Crystal record: LaPd2GeSi (I4mm)

LaPd2GeSi was modelled from LaCu2GeSi (I4mm) by replacing Cu by Pd.

Method
The geometry is from r2SCAN (500 eV cutoff) under symmetry constraints. Values from the hybrid HSE06, PBEsol and the machine-learned potential SevenNet-l3i5 follow a separate relaxation.

Computing times, on virtual CPUs of a shared AMD EPYC server
Method | k-points | One run
r2SCAN | 10×10×10 | 56 s on 1 CPU
PBEsol | 10×10×10 | 40 s on 1 CPU
HSE06 | 8×8×8 | 89 s on 6 CPUs
SevenNet-l3i5 | n/a | under 1 s on 1 CPU
PBEsol+DMFT (w2dynamics) | 10×10×10 | not given
One run is the wall time to compute the 5-atom cell from scratch, at fixed geometry with those k-points, plus any analysis of its bands, orbitals and charges, which differs between methods. DMFT's k-points and times are for primitive cells, which can have fewer atoms, and one run covers its bands and all the iterations of its loop.

HSE06 tends to make a metal's bands too wide and its moments too large, so a GGA is often nearer to measurement. The density of states is a broadened average over interpolated bands, and can be 20% or more from the value at the Fermi level itself.

Structure
{"space_group": "I4mm (No. 107)", "abc_angstrom": [4.337, 4.337, 10.027], "angles": [90, 90, 90], "sites": [["Si", "2a", 0, 0, 0.3737], ["Pd", "4b", 0, 0.5, 0.2561], ["Ge", "2a", 0, 0, 0.619], ["La", "2a", 0, 0, 0.0016]]}

Properties
Formation energy (eV/atom): r2SCAN gives −0.929, HSE06 gives −1.032, PBEsol gives −0.937, SevenNet-l3i5 gives −0.906
Volume per atom (Å³): r2SCAN gives 18.86, HSE06 gives 18.78, PBEsol gives 18.37, SevenNet-l3i5 gives 19.18
Bulk modulus (GPa): HSE06 gives 120, PBEsol gives 125, SevenNet-l3i5 gives 113
Density of states at E_F (states/eV per atom): r2SCAN gives 0.49, HSE06 gives 0.39, PBEsol gives 0.55
Shear modulus (GPa): HSE06 gives 53, PBEsol gives 51, SevenNet-l3i5 gives 31
Debye temperature from elasticity (K): HSE06 gives 322, PBEsol gives 317, SevenNet-l3i5 gives 249
Highest phonon at Γ (cm⁻¹): r2SCAN gives 315, HSE06 gives 319, PBEsol gives 326, SevenNet-l3i5 gives 307

It has no band gap in r2SCAN. It has none in HSE06 either. Dynamical mean-field theory (PBEsol+DMFT in w2dynamics; U = 5.1 eV and J = 0.7 eV on Pd d; no 4f states) describes the paramagnet at 600 K. Such results depend on U and J. The paramagnet is a Fermi liquid. It has a mass enhancement of 1.0 and no large unscreened d moment.

Stability
At 0 K, r2SCAN finds no imaginary vibration at the zone centre.